Relaxed structures: Zr3TiO8

In Zr3TiO8, every O atom was replaced by S or Se. Each began in the structure of Zr3TiO8, and the atoms and the lattice relaxed within its symmetry.

Zr3TiO8 (P-43m), relaxed in HSE06 (VASP):
{"group": "P-43m", "cell": {"a": 5.063}, "sites": [["O", "4e", 0.2063, 0.2063, 0.2063], ["O", "4e", 0.289, 0.289, 0.711], ["Ti", "1b", 0.5, 0.5, 0.5], ["Zr", "3d", 0, 0, 0.5]]}

Zr3TiO8 (P-43m), relaxed in r2SCAN-L (VASP):
{"group": "P-43m", "cell": {"a": 5.085}, "sites": [["O", "4e", 0.2068, 0.2068, 0.2068], ["O", "4e", 0.2884, 0.2884, 0.7116], ["Ti", "1b", 0.5, 0.5, 0.5], ["Zr", "3d", 0, 0, 0.5]]}

Zr3TiO8 (P-43m), relaxed in LAK (VASP):
{"group": "P-43m", "cell": {"a": 5.126}, "sites": [["O", "4e", 0.2062, 0.2062, 0.2062], ["O", "4e", 0.2888, 0.2888, 0.7112], ["Ti", "1b", 0.5, 0.5, 0.5], ["Zr", "3d", 0, 0, 0.5]]}

Zr3TiO8 (P-43m), relaxed in LDA (SIESTA):
{"group": "P-43m", "cell": {"a": 5.024}, "sites": [["O", "4e", 0.2089, 0.2089, 0.2089], ["O", "4e", 0.2869, 0.2869, 0.7131], ["Ti", "1b", 0.5, 0.5, 0.5], ["Zr", "3d", 0, 0, 0.5]]}

Zr3TiS8 (P-43m), unstable to distortion according to a learned potential, relaxed in HSE06 (VASP):
{"group": "P-43m", "cell": {"a": 6.203}, "sites": [["S", "4e", 0.2025, 0.2025, 0.2025], ["S", "4e", 0.2838, 0.2838, 0.7162], ["Ti", "1b", 0.5, 0.5, 0.5], ["Zr", "3d", 0, 0, 0.5]]}

Zr3TiS8 (P-43m), unstable to distortion according to a learned potential, relaxed in r2SCAN (VASP):
{"group": "P-43m", "cell": {"a": 6.234}, "sites": [["S", "4e", 0.2029, 0.2029, 0.2029], ["S", "4e", 0.2841, 0.2841, 0.7159], ["Ti", "1b", 0.5, 0.5, 0.5], ["Zr", "3d", 0, 0, 0.5]]}

Zr3TiS8 (P-43m), unstable to distortion according to a learned potential, relaxed in r2SCAN-L (VASP):
{"group": "P-43m", "cell": {"a": 6.226}, "sites": [["S", "4e", 0.2034, 0.2034, 0.2034], ["S", "4e", 0.2842, 0.2842, 0.7158], ["Ti", "1b", 0.5, 0.5, 0.5], ["Zr", "3d", 0, 0, 0.5]]}

Zr3TiS8 (P-43m), unstable to distortion according to a learned potential, relaxed in LAK (VASP):
{"group": "P-43m", "cell": {"a": 6.301}, "sites": [["S", "4e", 0.2015, 0.2015, 0.2015], ["S", "4e", 0.2855, 0.2855, 0.7145], ["Ti", "1b", 0.5, 0.5, 0.5], ["Zr", "3d", 0, 0, 0.5]]}

Zr3TiS8 (P-43m), unstable to distortion according to a learned potential, relaxed in LDA (SIESTA):
{"group": "P-43m", "cell": {"a": 6.133}, "sites": [["S", "4e", 0.2068, 0.2068, 0.2068], ["S", "4e", 0.2816, 0.2816, 0.7184], ["Ti", "1b", 0.5, 0.5, 0.5], ["Zr", "3d", 0, 0, 0.5]]}

Zr3TiSe8 (P-43m), unstable to distortion according to a learned potential, relaxed in HSE06 (VASP):
{"group": "P-43m", "cell": {"a": 6.521}, "sites": [["Se", "4e", 0.2046, 0.2046, 0.2046], ["Se", "4e", 0.2817, 0.2817, 0.7183], ["Ti", "1b", 0.5, 0.5, 0.5], ["Zr", "3d", 0, 0, 0.5]]}

Zr3TiSe8 (P-43m), unstable to distortion according to a learned potential, relaxed in r2SCAN (VASP):
{"group": "P-43m", "cell": {"a": 6.556}, "sites": [["Se", "4e", 0.2046, 0.2046, 0.2046], ["Se", "4e", 0.2824, 0.2824, 0.7176], ["Ti", "1b", 0.5, 0.5, 0.5], ["Zr", "3d", 0, 0, 0.5]]}

Zr3TiSe8 (P-43m), unstable to distortion according to a learned potential, relaxed in r2SCAN-L (VASP):
{"group": "P-43m", "cell": {"a": 6.56}, "sites": [["Se", "4e", 0.2052, 0.2052, 0.2052], ["Se", "4e", 0.2825, 0.2825, 0.7175], ["Ti", "1b", 0.5, 0.5, 0.5], ["Zr", "3d", 0, 0, 0.5]]}

Zr3TiSe8 (P-43m), unstable to distortion according to a learned potential, relaxed in LAK (VASP):
{"group": "P-43m", "cell": {"a": 6.645}, "sites": [["Se", "4e", 0.2029, 0.2029, 0.2029], ["Se", "4e", 0.2837, 0.2837, 0.7163], ["Ti", "1b", 0.5, 0.5, 0.5], ["Zr", "3d", 0, 0, 0.5]]}

Zr3TiSe8 (P-43m), unstable to distortion according to a learned potential, relaxed in LDA (SIESTA):
{"group": "P-43m", "cell": {"a": 6.472}, "sites": [["Se", "4e", 0.2086, 0.2086, 0.2086], ["Se", "4e", 0.2807, 0.2807, 0.7193], ["Ti", "1b", 0.5, 0.5, 0.5], ["Zr", "3d", 0, 0, 0.5]]}
